Relaxed structures: WMo3S2Te6

One point defect at a time was put into WMo3S2Te6: S-on-Te antisite (site 1 of 3); S-on-Te antisite (site 2 of 3). The perfect cell has 24 atoms. Its lattice was held, and the atoms relaxed.

WMo3S2Te6 (Pmm2), relaxed in r2SCAN+rVV10 (VASP):
{"group": "Pmm2", "cell": {"a": 3.451, "b": 13.971, "c": 5.97}, "sites": [["Mo", "1a", 0, 0, 0.8342], ["Mo", "1c", 0.5, 0, 0.337], ["Mo", "1d", 0.5, 0.5, 0.6857], ["S", "2g", 0, 0.3912, 0.8297], ["Te", "2g", 0, 0.1307, 0.1681], ["Te", "2h", 0.5, 0.1318, 0.67], ["Te", "2h", 0.5, 0.3725, 0.3333], ["W", "1b", 0, 0.5, 0.141]]}

WMo3S2Te6 (Pmm2), relaxed in rev-vdW-DF2 (VASP):
{"group": "Pmm2", "cell": {"a": 3.444, "b": 13.845, "c": 5.953}, "sites": [["Mo", "1a", 0, 0, 0.8337], ["Mo", "1c", 0.5, 0, 0.3373], ["Mo", "1d", 0.5, 0.5, 0.6852], ["S", "2g", 0, 0.3893, 0.8293], ["Te", "2g", 0, 0.133, 0.168], ["Te", "2h", 0.5, 0.1344, 0.6702], ["Te", "2h", 0.5, 0.3699, 0.3337], ["W", "1b", 0, 0.5, 0.1415]]}

WMo3S2Te6 (Pmm2), relaxed in LDA (SIESTA):
{"group": "Pmm2", "cell": {"a": 3.414, "b": 13.553, "c": 5.897}, "sites": [["Mo", "1a", 0, 0, 0.8331], ["Mo", "1c", 0.5, 0, 0.3381], ["Mo", "1d", 0.5, 0.5, 0.6859], ["S", "2g", 0, 0.3876, 0.8292], ["Te", "2g", 0, 0.1358, 0.1679], ["Te", "2h", 0.5, 0.1376, 0.6706], ["Te", "2h", 0.5, 0.3674, 0.3336], ["W", "1b", 0, 0.5, 0.1401]]}

A neutral S-on-Te antisite (site 1 of 3) in WMo3S2Te6 (Pmm2), 24-atom cell, relaxed in r2SCAN+rVV10 (VASP):
24
Lattice="-3.4514 0 -5.9696 3.4514 0 -5.9696 0 -13.9708 0" pbc="T T T"
W 0 -6.989 -11.128
S 0 -12.482 -10.898
Te 0 -1.864 -10.908
Te -1.731 -12.086 -7.911
Te 1.731 -12.086 -7.911
Mo -1.725 -6.999 -7.877
Mo 1.725 -6.999 -7.877
Te -1.735 -1.773 -7.917
Te 1.735 -1.773 -7.917
S 0 -8.518 -7.014
S 0 -5.48 -7.013
Mo 0 -13.922 -6.931
W 0 -7.002 -5.154
Te 0 -12.104 -4.933
Te 0 -1.759 -4.929
Mo -1.78 -13.923 -3.961
Mo 1.78 -13.923 -3.961
Te -1.735 -8.784 -4.015
Te 1.735 -8.784 -4.015
Te -1.722 -5.215 -4.006
Te 1.722 -5.215 -4.006
S 0 -5.476 -1.05
S 0 -8.514 -1.045
Mo 0 -13.92 -0.893

A neutral S-on-Te antisite (site 1 of 3) in WMo3S2Te6 (Pmm2), 24-atom cell, relaxed in rev-vdW-DF2 (VASP):
24
Lattice="-3.444 0 -5.9526 3.444 0 -5.9526 0 -13.8449 0" pbc="T T T"
W 0 -6.924 -11.095
S 0 -12.341 -10.865
Te 0 -1.878 -10.877
Te -1.727 -11.943 -7.886
Te 1.727 -11.943 -7.886
Mo -1.722 -6.936 -7.859
Mo 1.722 -6.936 -7.859
Te -1.731 -1.795 -7.892
Te 1.731 -1.795 -7.892
S 0 -8.466 -6.998
S 0 -5.403 -6.996
Mo 0 -13.799 -6.913
W 0 -6.938 -5.137
Te 0 -11.965 -4.92
Te 0 -1.777 -4.915
Te -1.732 -8.739 -4.004
Te 1.732 -8.739 -4.004
Te -1.718 -5.132 -3.992
Te 1.718 -5.132 -3.992
Mo -1.777 -13.797 -3.947
Mo 1.777 -13.797 -3.947
S 0 -5.399 -1.052
S 0 -8.463 -1.045
Mo 0 -13.794 -0.891

A neutral S-on-Te antisite (site 1 of 3) in WMo3S2Te6 (Pmm2), 24-atom cell, relaxed in LDA (SIESTA):
24
Lattice="-3.4141 0 -5.8966 3.4141 0 -5.8966 0 -13.5531 0" pbc="T T T"
W 0 -6.776 -10.998
S 0 -12.061 -10.76
Te 0 -1.879 -10.776
Te -1.714 -11.646 -7.81
Te 1.714 -11.646 -7.81
Mo -1.706 -6.79 -7.781
Mo 1.706 -6.79 -7.781
Te -1.717 -1.797 -7.816
Te 1.717 -1.797 -7.816
Mo 0 -13.506 -6.853
S 0 -8.311 -6.931
S 0 -5.269 -6.929
W 0 -6.793 -5.094
Te 0 -11.675 -4.875
Te 0 -1.773 -4.871
Te -1.72 -8.591 -3.966
Te 1.72 -8.591 -3.966
Te -1.703 -4.989 -3.953
Te 1.703 -4.989 -3.953
Mo -1.764 -13.503 -3.908
Mo 1.764 -13.503 -3.908
S 0 -8.305 -1.036
S 0 -5.263 -1.043
Mo 0 -13.498 -0.881

A neutral S-on-Te antisite (site 2 of 3) in WMo3S2Te6 (Pmm2), 24-atom cell, relaxed in r2SCAN+rVV10 (VASP):
24
Lattice="-3.4514 0 -5.9696 3.4514 0 -5.9696 0 -13.9708 0" pbc="T T T"
W 0.061 -6.911 -11.057
Te -0.003 -12.176 -10.943
Te 0.008 -1.863 -10.94
Te 1.726 -1.88 -7.955
Te -1.726 -12.166 -7.949
Te 1.726 -12.161 -7.945
Mo 1.726 -6.924 -7.899
Te -1.726 -1.868 -7.946
Mo -1.726 -6.921 -7.836
S 0.009 -8.422 -6.967
S -0.003 -5.402 -6.976
Mo 0.004 -0.034 -6.965
W -0.061 -6.911 -5.087
Te 0.003 -12.176 -4.973
Te -0.008 -1.863 -4.971
Te -1.726 -8.787 -3.969
Te 1.726 -8.679 -3.987
S -1.726 -5.499 -3.994
Te 1.726 -5.147 -3.978
Mo -1.726 -0.026 -3.965
Mo 1.726 -0.037 -3.97
S -0.009 -8.422 -0.997
S 0.003 -5.402 -1.006
Mo -0.004 -0.034 -0.995

A neutral S-on-Te antisite (site 2 of 3) in WMo3S2Te6 (Pmm2), 24-atom cell, relaxed in rev-vdW-DF2 (VASP):
24
Lattice="-3.444 0 -5.9526 3.444 0 -5.9526 0 -13.8449 0" pbc="T T T"
W 0.058 -6.849 -11.022
Te -0.004 -12.031 -10.912
Te 0.01 -1.878 -10.909
Te -1.722 -12.018 -7.925
Te 1.722 -12.012 -7.92
Mo 1.722 -6.861 -7.879
Te -1.722 -1.884 -7.921
Te 1.722 -1.899 -7.932
Mo -1.722 -6.862 -7.82
S 0.01 -8.374 -6.95
S -0.002 -5.329 -6.96
Mo 0.005 -0.032 -6.947
W -0.058 -6.849 -5.07
Te 0.004 -12.031 -4.959
Te -0.01 -1.878 -4.956
Te -1.722 -8.741 -3.957
Te 1.722 -8.64 -3.975
S -1.722 -5.423 -3.979
Te 1.722 -5.066 -3.964
Mo -1.722 -0.022 -3.951
Mo 1.722 -0.035 -3.957
S -0.01 -8.374 -0.998
S 0.002 -5.329 -1.007
Mo -0.005 -0.032 -0.994

A neutral S-on-Te antisite (site 2 of 3) in WMo3S2Te6 (Pmm2), 24-atom cell, relaxed in LDA (SIESTA):
24
Lattice="-3.4141 0 -5.8966 3.4141 0 -5.8966 0 -13.5531 0" pbc="T T T"
W 0.057 -6.697 -10.924
Te -0.004 -11.744 -10.809
Te 0.012 -1.881 -10.805
Te 1.707 -1.909 -7.856
Te -1.707 -11.729 -7.848
Te 1.707 -11.72 -7.841
Mo 1.707 -6.707 -7.805
Te -1.707 -1.891 -7.842
Mo -1.707 -6.712 -7.745
S 0.01 -8.209 -6.887
S -0.003 -5.189 -6.895
Mo 0.007 -0.037 -6.883
W -0.057 -6.697 -5.027
Te 0.004 -11.744 -4.912
Te -0.012 -1.881 -4.909
Te -1.707 -8.588 -3.919
Te 1.707 -8.49 -3.937
S -1.707 -5.287 -3.947
Te 1.707 -4.92 -3.928
Mo -1.707 -0.024 -3.908
Mo 1.707 -0.041 -3.916
S -0.01 -8.209 -0.99
S 0.003 -5.189 -0.998
Mo -0.007 -0.037 -0.986
